Relaxed structures: TiN

In TiN, one Ti atom in 27 was replaced by Si or Ba. All runs used one cell of 54 atoms, in which the atoms and the lattice relaxed.

TiN (Fm-3m), relaxed in r2SCAN+D3(BJ)-ATM:
{"group": "Fm-3m", "cell": {"a": 4.222}, "sites": [["N", "4b", 0, 0, 0.5], ["Ti", "4a", 0, 0, 0]]}

TiN (Fm-3m), relaxed in HSE12s:
{"group": "Fm-3m", "cell": {"a": 4.194}, "sites": [["N", "4b", 0, 0, 0.5], ["Ti", "4a", 0, 0, 0]]}

Si substituting for Ti in TiN (Fm-3m), 1 in 27, relaxed in r2SCAN:
{"group": "Fm-3m", "cell": {"a": 12.671}, "sites": [["N", "4b", 0, 0, 0.5], ["N", "24e", 0, 0, 0.1538], ["N", "32f", 0.1665, 0.1665, 0.1665], ["N", "48i", 0, 0.166, 0.334], ["Si", "4a", 0, 0, 0], ["Ti", "24e", 0, 0, 0.3335], ["Ti", "32f", 0.1671, 0.1671, 0.3329], ["Ti", "48h", 0, 0.1685, 0.1685]]}

Si substituting for Ti in TiN (Fm-3m), 1 in 27, relaxed in PBEsol:
{"group": "Fm-3m", "cell": {"a": 12.588}, "sites": [["N", "4b", 0, 0, 0.5], ["N", "24e", 0, 0, 0.1543], ["N", "32f", 0.1666, 0.1666, 0.1666], ["N", "48i", 0, 0.166, 0.334], ["Si", "4a", 0, 0, 0], ["Ti", "24e", 0, 0, 0.3331], ["Ti", "32f", 0.1669, 0.1669, 0.3331], ["Ti", "48h", 0, 0.1685, 0.1685]]}

Si substituting for Ti in TiN (Fm-3m), 1 in 27, relaxed in r2SCAN+D3(BJ)-ATM:
{"group": "Fm-3m", "cell": {"a": 12.64}, "sites": [["N", "4b", 0, 0, 0.5], ["N", "24e", 0, 0, 0.1538], ["N", "32f", 0.1664, 0.1664, 0.1664], ["N", "48i", 0, 0.166, 0.334], ["Si", "4a", 0, 0, 0], ["Ti", "24e", 0, 0, 0.3334], ["Ti", "32f", 0.1671, 0.1671, 0.3329], ["Ti", "48h", 0, 0.1685, 0.1685]]}

Si substituting for Ti in TiN (Fm-3m), 1 in 27, relaxed in HSE06:
{"group": "Fm-3m", "cell": {"a": 12.595}, "sites": [["N", "4b", 0, 0, 0.5], ["N", "24e", 0, 0, 0.154], ["N", "32f", 0.1663, 0.1663, 0.1663], ["N", "48i", 0, 0.1657, 0.3343], ["Si", "4a", 0, 0, 0], ["Ti", "24e", 0, 0, 0.3329], ["Ti", "32f", 0.1672, 0.1672, 0.3328], ["Ti", "48h", 0, 0.169, 0.169]]}

Si substituting for Ti in TiN (Fm-3m), 1 in 27, relaxed in HSE12s:
{"group": "Fm-3m", "cell": {"a": 12.557}, "sites": [["N", "4b", 0, 0, 0.5], ["N", "24e", 0, 0, 0.154], ["N", "32f", 0.1663, 0.1663, 0.1663], ["N", "48i", 0, 0.1658, 0.3342], ["Si", "4a", 0, 0, 0], ["Ti", "24e", 0, 0, 0.3329], ["Ti", "32f", 0.1672, 0.1672, 0.3328], ["Ti", "48h", 0, 0.1689, 0.1689]]}

Ba substituting for Ti in TiN (Fm-3m), 1 in 27, relaxed in r2SCAN:
{"group": "Fm-3m", "cell": {"a": 12.87}, "sites": [["Ba", "4a", 0, 0, 0], ["N", "4b", 0, 0, 0.5], ["N", "24e", 0, 0, 0.1872], ["N", "32f", 0.1661, 0.1661, 0.1661], ["N", "48i", 0, 0.1656, 0.3344], ["Ti", "24e", 0, 0, 0.3359], ["Ti", "32f", 0.1676, 0.1676, 0.3324], ["Ti", "48h", 0, 0.1713, 0.1713]]}

Ba substituting for Ti in TiN (Fm-3m), 1 in 27, relaxed in PBEsol:
{"group": "Fm-3m", "cell": {"a": 12.778}, "sites": [["Ba", "4a", 0, 0, 0], ["N", "4b", 0, 0, 0.5], ["N", "24e", 0, 0, 0.1869], ["N", "32f", 0.1663, 0.1663, 0.1663], ["N", "48i", 0, 0.1657, 0.3343], ["Ti", "24e", 0, 0, 0.3366], ["Ti", "32f", 0.1676, 0.1676, 0.3324], ["Ti", "48h", 0, 0.1709, 0.1709]]}

Ba substituting for Ti in TiN (Fm-3m), 1 in 27, relaxed in r2SCAN+D3(BJ)-ATM:
{"group": "Fm-3m", "cell": {"a": 12.837}, "sites": [["Ba", "4a", 0, 0, 0], ["N", "4b", 0, 0, 0.5], ["N", "24e", 0, 0, 0.1872], ["N", "32f", 0.1661, 0.1661, 0.1661], ["N", "48i", 0, 0.1656, 0.3344], ["Ti", "24e", 0, 0, 0.336], ["Ti", "32f", 0.1677, 0.1677, 0.3323], ["Ti", "48h", 0, 0.1712, 0.1712]]}

Ba substituting for Ti in TiN (Fm-3m), 1 in 27, relaxed in HSE06:
{"group": "Fm-3m", "cell": {"a": 12.795}, "sites": [["Ba", "4a", 0, 0, 0], ["N", "4b", 0, 0, 0.5], ["N", "24e", 0, 0, 0.1872], ["N", "32f", 0.1657, 0.1657, 0.1657], ["N", "48i", 0, 0.1652, 0.3348], ["Ti", "24e", 0, 0, 0.3354], ["Ti", "32f", 0.168, 0.168, 0.332], ["Ti", "48h", 0, 0.1719, 0.1719]]}

Ba substituting for Ti in TiN (Fm-3m), 1 in 27, relaxed in HSE12s:
{"group": "Fm-3m", "cell": {"a": 12.757}, "sites": [["Ba", "4a", 0, 0, 0], ["N", "4b", 0, 0, 0.5], ["N", "24e", 0, 0, 0.1874], ["N", "32f", 0.1657, 0.1657, 0.1657], ["N", "48i", 0, 0.1651, 0.3349], ["Ti", "24e", 0, 0, 0.3352], ["Ti", "32f", 0.1679, 0.1679, 0.3321], ["Ti", "48h", 0, 0.1718, 0.1718]]}
